Relaxed structures: AuI

In AuI, one I atom in 16 was replaced by Cl or Br. All runs used one cell of 32 atoms, in which the atoms and the lattice relaxed.

Cl substituting for I in AuI (Fddd), 1 in 16, relaxed in r2SCAN+rVV10:
32
Lattice="9.5618 0 0 4.7809 -9.0294 6.1986 4.7809 -9.0343 -6.2057" pbc="T T T"
I 12.338 -8.92 -6.11
Au 8.232 -10.204 -4.612
Au 10.444 -7.973 -4.646
I 13.882 -11.217 -3.157
I 10 -11.37 -3.146
Cl 5.321 -6.775 -3.104
I 8.776 -6.775 -3.104
Au 13.389 -7.878 -1.707
Au 10.85 -14.644 -1.573
Au 6.072 -10.179 -1.588
Au 10.444 -5.577 -1.562
Au 8.232 -3.346 -1.595
Au 8.413 -12.489 -1.457
I 11.613 -8.913 -0.206
I 12.544 -13.432 -0.059
I 2.776 -4.63 -0.098
I 6.604 -4.63 -0.063
I 7.763 -9.147 0.05
I 11.385 -17.95 0.054
I 16.394 -13.667 0.197
Au 13.194 -10.09 1.448
Au 8.367 -5.679 1.497
Au 10.76 -3.359 1.48
Au 10.853 -12.401 1.579
Au 6.069 -7.935 1.564
Au 8.608 -14.702 1.698
I 9.102 -11.362 3.148
I 14.781 -11.209 3.137
I 4.357 -6.773 3.098
I 10.067 -6.773 3.098
Au 10.76 -10.186 4.716
Au 8.367 -7.867 4.7

Cl substituting for I in AuI (Fddd), 1 in 16, relaxed in rVV10:
32
Lattice="9.6306 0 0 4.8153 -9.1953 6.2562 4.8153 -9.1892 -6.2474" pbc="T T T"
I 12.471 -9.066 -6.154
Au 10.544 -8.095 -4.665
Au 8.291 -10.392 -4.636
I 10.11 -11.568 -3.153
I 13.943 -11.414 -3.17
Cl 5.379 -6.893 -3.123
I 8.81 -6.893 -3.123
Au 13.479 -8.018 -1.711
Au 10.923 -14.908 -1.567
Au 6.13 -10.372 -1.596
Au 10.544 -5.69 -1.58
Au 8.291 -3.393 -1.609
Au 8.459 -12.703 -1.459
I 11.653 -9.062 -0.194
I 2.84 -4.719 -0.091
I 6.622 -4.701 -0.06
I 12.671 -13.677 -0.047
I 11.437 -18.28 0.071
I 7.856 -9.303 0.058
I 16.468 -13.919 0.205
Au 13.274 -10.278 1.47
Au 8.436 -5.766 1.515
Au 10.818 -3.444 1.492
Au 10.945 -12.609 1.607
Au 6.108 -8.072 1.578
Au 8.663 -14.962 1.722
I 4.348 -6.896 3.129
I 10.175 -6.896 3.129
I 9.128 -11.567 3.181
I 14.925 -11.412 3.164
Au 8.436 -8.026 4.744
Au 10.818 -10.347 4.766

Br substituting for I in AuI (Fddd), 1 in 16, relaxed in r2SCAN+rVV10:
32
Lattice="9.5379 0 0 4.769 -8.9431 6.3274 4.769 -8.9483 -6.3348" pbc="T T T"
I 12.354 -8.887 -6.276
Au 8.276 -10.093 -4.731
Au 10.561 -7.88 -4.731
I 9.991 -11.24 -3.191
I 13.843 -11.146 -3.2
Br 5.289 -6.711 -3.168
I 8.89 -6.711 -3.168
Au 13.251 -7.83 -1.681
Au 10.777 -14.52 -1.6
Au 6.01 -10.075 -1.601
Au 10.561 -5.541 -1.605
Au 8.276 -3.328 -1.605
Au 8.361 -12.339 -1.531
I 11.518 -8.88 -0.125
I 2.816 -4.534 -0.061
I 11.399 -17.823 0.031
I 12.458 -13.355 -0.038
I 7.689 -9.009 0.029
I 6.63 -4.541 -0.041
I 16.287 -13.485 0.116
Au 13.13 -10.025 1.521
Au 10.737 -3.336 1.54
Au 10.779 -12.289 1.592
Au 6.008 -7.845 1.591
Au 8.346 -5.608 1.556
Au 8.482 -14.534 1.672
I 9.074 -11.218 3.19
I 14.76 -11.125 3.182
I 4.316 -6.708 3.163
I 10.031 -6.708 3.163
Au 10.737 -10.08 4.785
Au 8.346 -7.808 4.77

Br substituting for I in AuI (Fddd), 1 in 16, relaxed in rVV10:
32
Lattice="9.6219 0 0 4.811 -9.1094 6.3708 4.811 -9.1082 -6.3692" pbc="T T T"
I 12.505 -9.047 -6.315
Au 8.347 -10.279 -4.752
Au 10.678 -8.008 -4.751
I 10.117 -11.444 -3.204
I 13.923 -11.347 -3.211
Br 5.364 -6.831 -3.184
I 8.943 -6.831 -3.184
Au 13.358 -7.97 -1.686
Au 10.869 -14.787 -1.598
Au 6.07 -10.266 -1.609
Au 10.678 -5.654 -1.618
Au 8.347 -3.384 -1.617
Au 8.428 -12.558 -1.535
I 11.578 -9.034 -0.114
I 2.883 -4.615 -0.054
I 11.465 -18.151 0.042
I 12.605 -13.602 -0.03
I 7.794 -9.17 0.032
I 6.654 -4.621 -0.04
I 16.389 -13.739 0.116
Au 13.239 -10.214 1.537
Au 10.815 -3.413 1.55
Au 10.881 -12.506 1.611
Au 6.058 -7.985 1.6
Au 8.425 -5.703 1.567
Au 8.547 -14.802 1.688
I 9.112 -11.425 3.214
I 14.928 -11.328 3.206
I 4.316 -6.832 3.186
I 10.156 -6.832 3.186
Au 10.815 -10.251 4.821
Au 8.425 -7.96 4.805
